Relaxed structures: C6Cl2N2S4

Biaxial strain was applied to C6Cl2N2S4 in the (001) plane. Positive strain is tensile. The atoms and the rest of the lattice relaxed, so that the only stress is the imposed one.

C6Cl2N2S4 (P21/c), relaxed in HSE06+D3 (VASP):
{"group": "P2_1/c", "cell": {"a": 3.983, "b": 8.104, "c": 15.626, "beta": 96.69}, "sites": [["C", "4e", 0.052, 0.5368, 0.0899], ["C", "4e", 0.1009, 0.6172, 0.9428], ["C", "4e", 0.1513, 0.6527, 0.0285], ["Cl", "4e", 0.3325, 0.6654, 0.5633], ["N", "4e", 0.0903, 0.5617, 0.1728], ["S", "4e", 0.0316, 0.5826, 0.7666], ["S", "4e", 0.2133, 0.7462, 0.8635]]}

C6Cl2N2S4 (P21/c), relaxed in r2SCAN+D4 (our DFT code):
{"group": "P2_1/c", "cell": {"a": 3.835, "b": 7.953, "c": 15.474, "beta": 95.96}, "sites": [["C", "4e", 0.0566, 0.5376, 0.0908], ["C", "4e", 0.1078, 0.6178, 0.9414], ["C", "4e", 0.1614, 0.6538, 0.0281], ["Cl", "4e", 0.3558, 0.6604, 0.5625], ["N", "4e", 0.1008, 0.5646, 0.1748], ["S", "4e", 0.029, 0.5825, 0.7628], ["S", "4e", 0.2323, 0.7491, 0.8609]]}

C6Cl2N2S4 (P21/c), -1.2% biaxial strain in the (001) plane, relaxed in HSE06+D3 (VASP):
{"group": "P2_1/c", "cell": {"a": 3.935, "b": 8.03, "c": 15.622, "beta": 95.96}, "sites": [["C", "4e", 0.0534, 0.5364, 0.0898], ["C", "4e", 0.1024, 0.6185, 0.9426], ["C", "4e", 0.1539, 0.6537, 0.0283], ["Cl", "4e", 0.3388, 0.6636, 0.5629], ["N", "4e", 0.0934, 0.5609, 0.1727], ["S", "4e", 0.0296, 0.5849, 0.7665], ["S", "4e", 0.2174, 0.7486, 0.8631]]}

C6Cl2N2S4 (P21/c), -1.2% biaxial strain in the (001) plane, relaxed in rVV10 (our DFT code):
{"group": "P2_1/c", "cell": {"a": 3.766, "b": 7.763, "c": 15.617, "beta": 97.27}, "sites": [["C", "4e", 0.0549, 0.5362, 0.0911], ["C", "4e", 0.1075, 0.6246, 0.943], ["C", "4e", 0.1588, 0.6588, 0.0301], ["Cl", "4e", 0.3529, 0.6488, 0.5676], ["N", "4e", 0.0981, 0.5627, 0.1755], ["S", "4e", 0.0301, 0.5921, 0.7632], ["S", "4e", 0.2354, 0.736, 0.3646]]}

C6Cl2N2S4 (P21/c), -1.2% biaxial strain in the (001) plane, relaxed in r2SCAN+D3(BJ) (our DFT code):
{"group": "P2_1/c", "cell": {"a": 3.777, "b": 7.825, "c": 15.548, "beta": 96.28}, "sites": [["C", "4e", 0.0581, 0.5358, 0.0907], ["C", "4e", 0.1068, 0.6221, 0.9425], ["C", "4e", 0.1615, 0.6563, 0.0292], ["Cl", "4e", 0.3559, 0.6553, 0.5652], ["N", "4e", 0.1039, 0.5609, 0.1746], ["S", "4e", 0.0246, 0.5907, 0.7643], ["S", "4e", 0.231, 0.7422, 0.3632]]}

C6Cl2N2S4 (P21/c), -1.2% biaxial strain in the (001) plane, relaxed in r2SCAN+D4 (our DFT code):
{"group": "P2_1/c", "cell": {"a": 3.789, "b": 7.865, "c": 15.541, "beta": 96.05}, "sites": [["C", "4e", 0.058, 0.5359, 0.0906], ["C", "4e", 0.1064, 0.6211, 0.9423], ["C", "4e", 0.1612, 0.6554, 0.0289], ["Cl", "4e", 0.3552, 0.657, 0.5644], ["N", "4e", 0.1038, 0.5611, 0.1745], ["S", "4e", 0.0245, 0.5895, 0.7642], ["S", "4e", 0.23, 0.744, 0.3628]]}

C6Cl2N2S4 (P21/c), +1.2% biaxial strain in the (001) plane, relaxed in HSE06+D3 (VASP):
{"group": "P2_1/c", "cell": {"a": 4.032, "b": 8.225, "c": 15.429, "beta": 95.03}, "sites": [["C", "4e", 0.0528, 0.5392, 0.0903], ["C", "4e", 0.106, 0.6117, 0.9402], ["C", "4e", 0.1572, 0.6495, 0.0262], ["Cl", "4e", 0.3452, 0.6725, 0.5583], ["N", "4e", 0.0916, 0.5668, 0.1736], ["S", "4e", 0.0357, 0.5711, 0.7626], ["S", "4e", 0.2233, 0.7338, 0.8577]]}

C6Cl2N2S4 (P21/c), +1.2% biaxial strain in the (001) plane, relaxed in rVV10 (our DFT code):
{"group": "P2_1/c", "cell": {"a": 3.857, "b": 7.951, "c": 15.451, "beta": 96.83}, "sites": [["C", "4e", 0.0558, 0.5377, 0.0918], ["C", "4e", 0.1085, 0.6189, 0.9414], ["C", "4e", 0.1611, 0.6546, 0.029], ["Cl", "4e", 0.3576, 0.6575, 0.5646], ["N", "4e", 0.0992, 0.5656, 0.1768], ["S", "4e", 0.0308, 0.5829, 0.7601], ["S", "4e", 0.2357, 0.7475, 0.361]]}

C6Cl2N2S4 (P21/c), +1.2% biaxial strain in the (001) plane, relaxed in r2SCAN+D3(BJ) (our DFT code):
{"group": "P2_1/c", "cell": {"a": 3.869, "b": 8.015, "c": 15.395, "beta": 95.58}, "sites": [["C", "4e", 0.0578, 0.5379, 0.0911], ["C", "4e", 0.1083, 0.616, 0.9406], ["C", "4e", 0.1633, 0.6522, 0.0276], ["Cl", "4e", 0.3596, 0.6638, 0.5614], ["N", "4e", 0.1026, 0.5652, 0.1754], ["S", "4e", 0.0281, 0.5796, 0.7613], ["S", "4e", 0.2324, 0.7452, 0.8591]]}

C6Cl2N2S4 (P21/c), +1.2% biaxial strain in the (001) plane, relaxed in r2SCAN+D4 (our DFT code):
{"group": "P2_1/c", "cell": {"a": 3.882, "b": 8.056, "c": 15.383, "beta": 95.41}, "sites": [["C", "4e", 0.0554, 0.5396, 0.0909], ["C", "4e", 0.1097, 0.6139, 0.94], ["C", "4e", 0.1623, 0.6518, 0.0269], ["Cl", "4e", 0.3576, 0.6647, 0.5597], ["N", "4e", 0.0983, 0.5686, 0.1751], ["S", "4e", 0.0335, 0.574, 0.7609], ["S", "4e", 0.2352, 0.7407, 0.8579]]}

C6Cl2N2S4 (P21/c), +2.4% biaxial strain in the (001) plane, relaxed in HSE06+D3 (VASP):
{"group": "P2_1/c", "cell": {"a": 4.08, "b": 8.323, "c": 15.337, "beta": 94.99}, "sites": [["C", "4e", 0.0531, 0.5398, 0.0906], ["C", "4e", 0.1062, 0.6091, 0.9394], ["C", "4e", 0.1577, 0.6475, 0.0257], ["Cl", "4e", 0.3466, 0.6769, 0.5573], ["N", "4e", 0.0921, 0.5682, 0.1743], ["S", "4e", 0.0358, 0.5667, 0.761], ["S", "4e", 0.2228, 0.7284, 0.8559]]}

C6Cl2N2S4 (P21/c), +2.4% biaxial strain in the (001) plane, relaxed in rVV10 (our DFT code):
{"group": "P2_1/c", "cell": {"a": 3.903, "b": 8.045, "c": 15.356, "beta": 96.44}, "sites": [["C", "4e", 0.0561, 0.5388, 0.0921], ["C", "4e", 0.1099, 0.6156, 0.9403], ["C", "4e", 0.163, 0.6524, 0.0282], ["Cl", "4e", 0.3615, 0.6622, 0.5626], ["N", "4e", 0.0997, 0.5679, 0.1773], ["S", "4e", 0.0322, 0.5768, 0.7582], ["S", "4e", 0.2376, 0.7455, 0.8586]]}

C6Cl2N2S4 (P21/c), +2.4% biaxial strain in the (001) plane, relaxed in r2SCAN+D3(BJ) (our DFT code):
{"group": "P2_1/c", "cell": {"a": 3.915, "b": 8.11, "c": 15.311, "beta": 95.17}, "sites": [["C", "4e", 0.0575, 0.5392, 0.0913], ["C", "4e", 0.1097, 0.6127, 0.9395], ["C", "4e", 0.1646, 0.6502, 0.0267], ["Cl", "4e", 0.3622, 0.6682, 0.5592], ["N", "4e", 0.1018, 0.5679, 0.1758], ["S", "4e", 0.0307, 0.5731, 0.7595], ["S", "4e", 0.2342, 0.7383, 0.8566]]}

C6Cl2N2S4 (P21/c), +2.4% biaxial strain in the (001) plane, relaxed in r2SCAN+D4 (our DFT code):
{"group": "P2_1/c", "cell": {"a": 3.929, "b": 8.151, "c": 15.307, "beta": 95.14}, "sites": [["C", "4e", 0.0562, 0.5401, 0.0911], ["C", "4e", 0.1102, 0.6112, 0.9392], ["C", "4e", 0.1637, 0.6496, 0.0262], ["Cl", "4e", 0.3604, 0.6694, 0.5582], ["N", "4e", 0.0995, 0.5697, 0.1756], ["S", "4e", 0.0332, 0.5697, 0.7594], ["S", "4e", 0.235, 0.7351, 0.856]]}

C6Cl2N2S4 (P21/c), +2.4% biaxial strain in the (001) plane, other dimensions held, relaxed in HSE06+D3 (VASP):
{"group": "P2_1/c", "cell": {"a": 4.079, "b": 8.323, "c": 15.549, "beta": 95.81}, "sites": [["C", "4e", 0.0488, 0.5407, 0.0896], ["C", "4e", 0.1055, 0.6095, 0.9406], ["C", "4e", 0.1528, 0.6488, 0.026], ["Cl", "4e", 0.3361, 0.6742, 0.5579], ["N", "4e", 0.0846, 0.5698, 0.1722], ["S", "4e", 0.0415, 0.5655, 0.7644], ["S", "4e", 0.2222, 0.7289, 0.8587]]}

C6Cl2N2S4 (P21/c), +2.4% biaxial strain in the (001) plane, other dimensions held, relaxed in rVV10 (our DFT code):
{"group": "P2_1/c", "cell": {"a": 3.903, "b": 8.045, "c": 15.541, "beta": 97.23}, "sites": [["C", "4e", 0.0543, 0.5386, 0.0913], ["C", "4e", 0.1076, 0.6168, 0.9415], ["C", "4e", 0.1587, 0.6533, 0.0287], ["Cl", "4e", 0.3524, 0.6604, 0.5638], ["N", "4e", 0.0966, 0.5673, 0.1757], ["S", "4e", 0.0321, 0.5785, 0.7612], ["S", "4e", 0.2332, 0.748, 0.8614]]}

C6Cl2N2S4 (P21/c), +2.4% biaxial strain in the (001) plane, other dimensions held, relaxed in r2SCAN+D3(BJ) (our DFT code):
{"group": "P2_1/c", "cell": {"a": 3.915, "b": 8.11, "c": 15.48, "beta": 96.12}, "sites": [["C", "4e", 0.0565, 0.5385, 0.0907], ["C", "4e", 0.1072, 0.6141, 0.9409], ["C", "4e", 0.1609, 0.6509, 0.0275], ["Cl", "4e", 0.3547, 0.6667, 0.5611], ["N", "4e", 0.1005, 0.5664, 0.1746], ["S", "4e", 0.0287, 0.5761, 0.7624], ["S", "4e", 0.2295, 0.7412, 0.8597]]}

C6Cl2N2S4 (P21/c), +2.4% biaxial strain in the (001) plane, other dimensions held, relaxed in r2SCAN+D4 (our DFT code):
{"group": "P2_1/c", "cell": {"a": 3.928, "b": 8.151, "c": 15.464, "beta": 95.87}, "sites": [["C", "4e", 0.0545, 0.5401, 0.0905], ["C", "4e", 0.1086, 0.612, 0.9402], ["C", "4e", 0.1603, 0.6504, 0.0267], ["Cl", "4e", 0.3533, 0.6678, 0.5593], ["N", "4e", 0.0968, 0.5696, 0.1742], ["S", "4e", 0.0335, 0.5706, 0.7619], ["S", "4e", 0.2325, 0.7365, 0.8584]]}
